Relaxed structures: InCu7O4

One point defect at a time was put into InCu7O4: O vacancy (3-fold site); Cu vacancy (site 4 of 4). The perfect cell has 24 atoms. Its lattice was held, and the atoms relaxed.

A neutral O vacancy (3-fold site) in InCu7O4 (P2/m), 24-atom cell, relaxed in PBE (VASP):
23
Lattice="-4.4033 5.9391 0.3926 -4.4033 -5.9391 0.3926 3.854 0 6.4192" pbc="T T T"
Cu -2.216 -2.97 0.252
Cu -4.303 -4.447 1.711
Cu -4.303 -1.492 1.711
O -5.453 -2.97 1.786
O -3.152 0.02 1.811
Cu -4.301 1.54 1.873
Cu -4.301 4.399 1.873
O -7.555 -0.02 2.203
O -5.499 2.97 2.174
Cu -2.429 0.025 3.574
In -2.236 2.97 3.567
In -2.59 -2.97 3.716
Cu -6.832 -0.025 3.967
O 2.699 -0.09 4.937
O 0.455 -2.97 5.204
O -1.705 0.09 5.329
Cu -0.614 -4.49 5.356
Cu -0.614 -1.449 5.356
Cu -0.626 1.756 5.619
Cu -0.626 4.183 5.619
Cu 1.646 0.073 6.54
Cu 1.291 2.97 6.559
Cu -2.757 -0.073 6.932

A neutral Cu vacancy (site 4 of 4) in InCu7O4 (P2/m), 24-atom cell, relaxed in PBE (VASP):
{"group": "C2/m", "cell": {"a": 8.841, "b": 11.878, "c": 7.487, "beta": 115.88}, "sites": [["Cu", "2b", 0, 0.5, 0], ["Cu", "4g", 0, 0.2542, 0], ["Cu", "4i", 0.2332, 0.5, 0.4893], ["Cu", "8j", 0.1606, 0.3766, 0.7758], ["Cu", "8j", 0.1755, 0.13, 0.7902], ["In", "4f", 0.25, 0.25, 0.5], ["O", "4i", 0.2101, 0.5, 0.2259], ["O", "4i", 0.2223, 0, 0.2457], ["O", "8j", 0.0343, 0.2496, 0.7723]]}
